Relaxed structures: ZrTiIr2Co2Zn2

In ZrTiIr2Co2Zn2, one Ti atom in 4 was replaced by Sc or Ta. All runs used one cell of 32 atoms, in which the atoms and the lattice relaxed.

ZrTiIr2Co2Zn2 (P-4m2), relaxed in r2SCAN+SOC:
{"group": "P-4m2", "cell": {"a": 4.269, "c": 6.104}, "sites": [["Co", "2g", 0, 0.5, 0.2629], ["Ir", "2g", 0, 0.5, 0.737], ["Ti", "1c", 0.5, 0.5, 0.5], ["Zn", "1b", 0.5, 0.5, 0], ["Zn", "1d", 0, 0, 0.5], ["Zr", "1a", 0, 0, 0]]}

Sc substituting for Ti in ZrTiIr2Co2Zn2 (P-4m2), 1 in 4, relaxed in r2SCAN:
{"group": "I-4m2", "cell": {"a": 8.581, "c": 12.197}, "sites": [["Co", "8i", 0, 0.2434, 0.3709], ["Co", "8i", 0, 0.2506, 0.8686], ["Ir", "8i", 0, 0.2435, 0.1292], ["Ir", "8i", 0, 0.2504, 0.6315], ["Sc", "2c", 0, 0.5, 0.25], ["Ti", "2d", 0, 0.5, 0.75], ["Ti", "4e", 0, 0, 0.2509], ["Zn", "2a", 0, 0, 0], ["Zn", "2b", 0, 0, 0.5], ["Zn", "4f", 0, 0.5, 0.0008], ["Zn", "8h", 0.2493, 0.2507, 0.25], ["Zr", "8g", 0.2495, 0.2495, 0.5]]}

Sc substituting for Ti in ZrTiIr2Co2Zn2 (P-4m2), 1 in 4, relaxed in PBEsol:
{"group": "I-4m2", "cell": {"a": 8.534, "c": 12.135}, "sites": [["Co", "8i", 0, 0.2433, 0.371], ["Co", "8i", 0, 0.2507, 0.8687], ["Ir", "8i", 0, 0.2438, 0.1291], ["Ir", "8i", 0, 0.2505, 0.6313], ["Sc", "2c", 0, 0.5, 0.25], ["Ti", "2d", 0, 0.5, 0.75], ["Ti", "4e", 0, 0, 0.251], ["Zn", "2a", 0, 0, 0], ["Zn", "2b", 0, 0, 0.5], ["Zn", "4f", 0, 0.5, 0.0009], ["Zn", "8h", 0.2493, 0.2507, 0.25], ["Zr", "8g", 0.2495, 0.2495, 0.5]]}

Sc substituting for Ti in ZrTiIr2Co2Zn2 (P-4m2), 1 in 4, relaxed in r2SCAN+SOC:
{"group": "I-4m2", "cell": {"a": 8.581, "c": 12.196}, "sites": [["Co", "8i", 0, 0.2434, 0.3708], ["Co", "8i", 0, 0.2505, 0.8686], ["Ir", "8i", 0, 0.2435, 0.1292], ["Ir", "8i", 0, 0.2504, 0.6315], ["Sc", "2c", 0, 0.5, 0.25], ["Ti", "2d", 0, 0.5, 0.75], ["Ti", "4e", 0, 0, 0.2509], ["Zn", "2a", 0, 0, 0], ["Zn", "2b", 0, 0, 0.5], ["Zn", "4f", 0, 0.5, 0.0008], ["Zn", "8h", 0.2493, 0.2507, 0.25], ["Zr", "8g", 0.2495, 0.2495, 0.5]]}

Ta substituting for Ti in ZrTiIr2Co2Zn2 (P-4m2), 1 in 4, relaxed in r2SCAN:
{"group": "I-4m2", "cell": {"a": 8.525, "c": 12.336}, "sites": [["Co", "8i", 0, 0.2489, 0.3685], ["Co", "8i", 0, 0.2491, 0.8686], ["Ir", "8i", 0, 0.2482, 0.131], ["Ir", "8i", 0, 0.2498, 0.6315], ["Ta", "2c", 0, 0.5, 0.25], ["Ti", "2d", 0, 0.5, 0.75], ["Ti", "4e", 0, 0, 0.2503], ["Zn", "2a", 0, 0, 0], ["Zn", "2b", 0, 0, 0.5], ["Zn", "4f", 0, 0.5, 0.5012], ["Zn", "8h", 0.249, 0.251, 0.75], ["Zr", "8g", 0.2497, 0.2497, 0.5]]}

Ta substituting for Ti in ZrTiIr2Co2Zn2 (P-4m2), 1 in 4, relaxed in PBEsol:
{"group": "I-4m2", "cell": {"a": 8.464, "c": 12.326}, "sites": [["Co", "8i", 0, 0.2488, 0.3686], ["Co", "8i", 0, 0.2491, 0.8686], ["Ir", "8i", 0, 0.2479, 0.1308], ["Ir", "8i", 0, 0.2498, 0.6314], ["Ta", "2c", 0, 0.5, 0.25], ["Ti", "2d", 0, 0.5, 0.75], ["Ti", "4e", 0, 0, 0.2504], ["Zn", "2a", 0, 0, 0], ["Zn", "2b", 0, 0, 0.5], ["Zn", "4f", 0, 0.5, 0.501], ["Zn", "8h", 0.249, 0.251, 0.75], ["Zr", "8g", 0.2498, 0.2498, 0.5]]}

Ta substituting for Ti in ZrTiIr2Co2Zn2 (P-4m2), 1 in 4, relaxed in r2SCAN+SOC:
{"group": "I-4m2", "cell": {"a": 8.516, "c": 12.36}, "sites": [["Co", "8i", 0, 0.249, 0.3684], ["Co", "8i", 0, 0.2491, 0.8685], ["Ir", "8i", 0, 0.2483, 0.1311], ["Ir", "8i", 0, 0.2498, 0.6316], ["Ta", "2c", 0, 0.5, 0.25], ["Ti", "2d", 0, 0.5, 0.75], ["Ti", "4e", 0, 0, 0.2503], ["Zn", "2a", 0, 0, 0], ["Zn", "2b", 0, 0, 0.5], ["Zn", "4f", 0, 0.5, 0.5012], ["Zn", "8h", 0.2489, 0.2511, 0.75], ["Zr", "8g", 0.2498, 0.2498, 0.5]]}
